Monoclinic TaV5C4 from first principles

The starting structure is a calculated one from the Alexandria database (agm006066506).

Structure relaxed by r2SCAN in our DFT code. Also run on that structure: the hybrid HSE06 (our DFT code). Relaxed separately: PBEsol (our DFT code) and the machine-learned potential MACE-MPA-0.

Computing times, on virtual CPUs of a shared AMD EPYC server
Method | k-points | One run
r2SCAN (our DFT code) | 10×6×10 | 2.1 min on 1 CPU
r2SCAN (VASP) | 10×6×10 | not given
PBEsol (our DFT code) | 10×6×10 | 91 s on 1 CPU
OFR2 (VASP) | 10×6×10 | not given
r2SCAN+SOC (our DFT code) | 10×6×10 | 2.8 min on 2 CPUs
HSE06 (our DFT code) | 10×6×10 | 2.5 min on 8 CPUs
MACE-MPA-0 | n/a | under 1 s on 1 CPU
One run is the wall time to compute the 10-atom cell from scratch, at fixed geometry with those k-points, plus any analysis of its bands, orbitals and charges, which differs between methods.

The formation energy's elemental references include diamond-cubic C. HSE06 tends to make a metal's bands too wide and its moments too large, so a GGA is often nearer to measurement. The density of states is a broadened average over interpolated bands, and can be 20% or more from the value at the Fermi level itself.

The crystal is monoclinic (C2/m). Its primitive cell in POSCAR format:
TaV5C4
1.0
0 2.9588 0
-1.627 0 5.7065
6.4105 -1.4794 -0.0212
C V Ta
4 5 1
Direct
0.1744 0.096 0.3489
0.8256 0.904 0.6511
0.4924 0.7296 0.9848
0.5076 0.2704 0.0152
0 0.5 0
0.3269 0.6704 0.6538
0.6731 0.3296 0.3462
0.3352 0.1464 0.6703
0.6648 0.8536 0.3297
0 0 0

Property | Method and value
Formation energy (eV/atom) | r2SCAN gives −0.575, PBEsol gives −0.526, MACE-MPA-0 gives −0.485
Volume per atom (Å³) | r2SCAN gives 10.81, PBEsol gives 10.63, MACE-MPA-0 gives 10.84
Bulk modulus (GPa) | PBEsol gives 248, MACE-MPA-0 gives 247
Density of states at E_F (states/eV per atom) | r2SCAN gives 0.55, HSE06 gives 0.36, PBEsol gives 0.57
Shear modulus (GPa) | PBEsol gives 132, MACE-MPA-0 gives 108
Debye temperature from elasticity (K) | PBEsol gives 631, MACE-MPA-0 gives 574

It has no band gap in r2SCAN, and the states at the Fermi level are mainly V d. It has none in HSE06 either.

At 0 K, PBEsol finds no imaginary vibration at the zone centre.